Crystal record: Pt5SnPb (P4/mmm)

Pt5SnPb was built from Pt5InSi (P4/mmm) by replacing Si by Pb, then replacing In by Sn.

The geometry is from PBE (420 eV cutoff) under symmetry constraints. Values from the machine-learned potential PET-MAD-S 1.6 follow a separate relaxation.

Computing times, on virtual CPUs of a shared Intel Xeon (Granite Rapids) server
Method | k-points | One run
PBE | 10×10×5 | 76 s on 1 CPU
r2SCAN | 10×10×5 | 3 min on 1 CPU
PET-MAD-S 1.6 | n/a | under 1 s on 1 CPU
One run is the wall time to compute the 7-atom cell from scratch, at fixed geometry with those k-points, plus any analysis of its bands, orbitals and charges, which differs between methods.

The density of states is a broadened average over interpolated bands, and can be 20% or more from the value at the Fermi level itself.

data_Pt5SnPb
_symmetry_space_group_name_H-M 'P4/mmm'
_symmetry_Int_Tables_number 123
_cell_length_a 4.056
_cell_length_b 4.056
_cell_length_c 7.921
_cell_angle_alpha 90
_cell_angle_beta 90
_cell_angle_gamma 90
loop_
_atom_site_label
_atom_site_fract_x
_atom_site_fract_y
_atom_site_fract_z
Pb1 0 0 0.5
Sn1 0.5 0.5 0
Pt1 0 0.5 0.2511
Pt2 0 0 0

Method | Formation energy (eV/atom) | Volume per atom (Å³) | Bulk modulus (GPa) | Density of states at E_F (states/eV per atom)
PBE | −0.191 | 18.62 | n/a | 0.28
PET-MAD-S 1.6 | −0.221 | 18.16 | 151 | n/a

It has no band gap in PBE, and the states at the Fermi level are mainly Pt d.

At 0 K, PET-MAD-S 1.6 finds no imaginary vibration in a supercell of 28 atoms.